Relaxed structures: Ti3Cu2O

In Ti3Cu2O, one Cu atom in 8 was replaced by Mn or Ni. All runs used one cell of 24 atoms, in which the atoms and the lattice relaxed.

Ti3Cu2O (P4132), relaxed in PBEsol:
{"group": "P4_132", "cell": {"a": 6.643}, "sites": [["Cu", "8c", 0.0697, 0.0697, 0.0697], ["O", "4a", 0.125, 0.625, 0.875], ["Ti", "12d", 0.0431, 0.875, 0.7069]]}

Mn substituting for Cu in Ti3Cu2O (P4132), 1 in 8, spin-polarized, relaxed in r2SCAN:
{"group": "R3", "cell": {"a": 9.496, "c": 11.675}, "sites": [["Cu", "3a", 0, 0, 0.6791], ["Cu", "9b", 0.0446, 0.5953, 0.7745], ["Cu", "9b", 0.1198, 0.738, 0.3098], ["Mn", "3a", 0, 0, 0.0739], ["O", "3a", 0, 0, 0.3763], ["O", "9b", 0.0002, 0.2515, 0.8722], ["Ti", "9b", 0.0015, 0.8326, 0.8766], ["Ti", "9b", 0.054, 0.1923, 0.4876], ["Ti", "9b", 0.0853, 0.334, 0.7068], ["Ti", "9b", 0.1931, 0.0579, 0.2627]]}

Mn substituting for Cu in Ti3Cu2O (P4132), 1 in 8, spin-polarized, relaxed in PBEsol:
{"group": "R3", "cell": {"a": 9.408, "c": 11.496}, "sites": [["Cu", "3a", 0, 0, 0.68], ["Cu", "9b", 0.0455, 0.5937, 0.7738], ["Cu", "9b", 0.1207, 0.7396, 0.3104], ["Mn", "3a", 0, 0, 0.0738], ["O", "3a", 0, 0, 0.3759], ["O", "9b", 0.0819, 0.4151, 0.5386], ["Ti", "9b", 0.0037, 0.8356, 0.88], ["Ti", "9b", 0.0565, 0.1948, 0.4868], ["Ti", "9b", 0.0857, 0.337, 0.7062], ["Ti", "9b", 0.1904, 0.0545, 0.261]]}

Ni substituting for Cu in Ti3Cu2O (P4132), 1 in 8, relaxed in r2SCAN:
{"group": "R3", "cell": {"a": 9.457, "c": 11.55}, "sites": [["Cu", "3a", 0, 0, 0.6802], ["Cu", "9b", 0.0466, 0.5941, 0.7733], ["Cu", "9b", 0.1204, 0.7393, 0.3101], ["Ni", "3a", 0, 0, 0.0707], ["O", "3a", 0, 0, 0.3746], ["O", "9b", 0.0835, 0.4159, 0.54], ["Ti", "9b", 0.0033, 0.8344, 0.8793], ["Ti", "9b", 0.0579, 0.1949, 0.487], ["Ti", "9b", 0.0859, 0.3372, 0.7079], ["Ti", "9b", 0.1914, 0.0547, 0.2605]]}

Ni substituting for Cu in Ti3Cu2O (P4132), 1 in 8, relaxed in PBEsol:
{"group": "R3", "cell": {"a": 9.391, "c": 11.472}, "sites": [["Cu", "3a", 0, 0, 0.681], ["Cu", "9b", 0.0463, 0.5932, 0.7731], ["Cu", "9b", 0.1207, 0.7402, 0.3104], ["Ni", "3a", 0, 0, 0.0701], ["O", "3a", 0, 0, 0.3746], ["O", "9b", 0.0836, 0.4162, 0.5404], ["Ti", "9b", 0.0024, 0.834, 0.8787], ["Ti", "9b", 0.0568, 0.1945, 0.4869], ["Ti", "9b", 0.0856, 0.3363, 0.7079], ["Ti", "9b", 0.1918, 0.0544, 0.2607]]}
